Relaxed structures: HfSeTe

The amount of P in a sheet of strained HfSeTe was varied, by putting it in place of one Se atom in cells of 36, 24 and 12 atoms. In each cell the atoms relaxed at a fixed lattice.

A sheet of HfSeTe, under +2.4% of biaxial strain in its plane, relaxed in PBE (VASP):
6
Lattice="3.9459 0 0 0 6.8546 0 0 0 16.7076" pbc="T T F"
Te 0 4.564 6.551
Se 1.973 1.153 6.891
Hf 0 0 8.354
Hf 1.973 3.427 8.354
Se 1.973 5.701 9.817
Te 0 2.291 10.157

P substituting for Se in a sheet of HfSeTe, under +2.4% of biaxial strain in its plane, 8.33% P, relaxed in PBE (VASP):
36
Lattice="11.8378 6.8546 0 -11.8378 6.8546 0 0 0 16.7076" pbc="T T F"
Te -3.947 4.558 6.543
Te -0.014 4.555 6.535
Te 3.96 4.555 6.535
Te -3.945 11.413 6.543
Te 0.003 11.419 6.546
Te 3.943 11.419 6.546
Se -1.972 1.156 6.888
Se 1.973 1.173 6.899
Se -5.92 8.011 6.888
Se -1.962 7.999 6.896
Se 1.973 8.033 6.88
Se 5.907 7.999 6.896
Hf 0.012 0.021 8.347
Hf -7.904 6.875 8.347
Hf -3.926 6.852 8.344
Hf 7.872 6.852 8.344
Hf -1.962 10.257 8.345
Hf 5.908 10.257 8.345
Hf -1.968 3.431 8.355
Hf 5.914 3.431 8.355
Hf 1.973 3.531 8.406
Hf 0.092 6.801 8.413
Hf 3.854 6.801 8.413
Hf 1.973 10.277 8.358
P 1.973 5.701 9.711
Se -5.918 5.699 9.799
Se -1.979 5.693 9.823
Se 5.925 5.693 9.823
Se -1.973 12.554 9.799
Se 1.973 12.563 9.819
Te -3.95 2.289 10.158
Te -0.007 2.296 10.169
Te 3.953 2.296 10.169
Te -3.942 9.143 10.158
Te 0.005 9.153 10.17
Te 3.94 9.153 10.17

P substituting for Se in a sheet of HfSeTe, under +2.4% of biaxial strain in its plane, 12.5% P, relaxed in PBE (VASP):
24
Lattice="7.8919 6.8546 0 -7.8919 6.8546 0 0 0 16.7076" pbc="T T F"
Te -3.95 4.564 6.545
Te -0.017 4.551 6.53
Te 3.963 4.551 6.53
Te 0.004 11.419 6.545
Se -5.919 8.03 6.895
Se -1.96 8 6.895
Se 1.973 8.033 6.886
Se 5.906 8 6.895
Hf -0.005 0.029 8.337
Hf -1.979 3.411 8.348
Hf -3.941 6.884 8.337
Hf -1.966 10.265 8.348
Hf 1.973 3.525 8.398
Hf 0.083 6.794 8.412
Hf 3.863 6.794 8.412
Hf 1.973 10.282 8.365
P 1.973 5.692 9.705
Se -5.919 5.712 9.81
Se -1.98 5.69 9.81
Se 5.926 5.69 9.81
Te -0.006 2.295 10.169
Te -3.939 9.149 10.169
Te 0.005 9.148 10.169
Te 3.941 9.148 10.169

P substituting for Se in a sheet of HfSeTe, under +2.4% of biaxial strain in its plane, 25% P, relaxed in PBE (VASP):
12
Lattice="3.9459 6.8546 0 -7.8919 0 0 0 0 16.7076" pbc="T T F"
Te -3.927 4.547 6.52
Te -0.019 4.547 6.52
Se -5.919 1.158 6.918
Se -1.973 1.187 6.876
Hf -1.973 3.437 8.368
Hf 1.973 3.486 8.388
Hf 0.066 6.821 8.393
Hf 3.88 6.821 8.393
P 1.973 5.691 9.676
Se -1.973 5.693 9.824
Te -3.94 2.297 10.185
Te -0.006 2.297 10.185
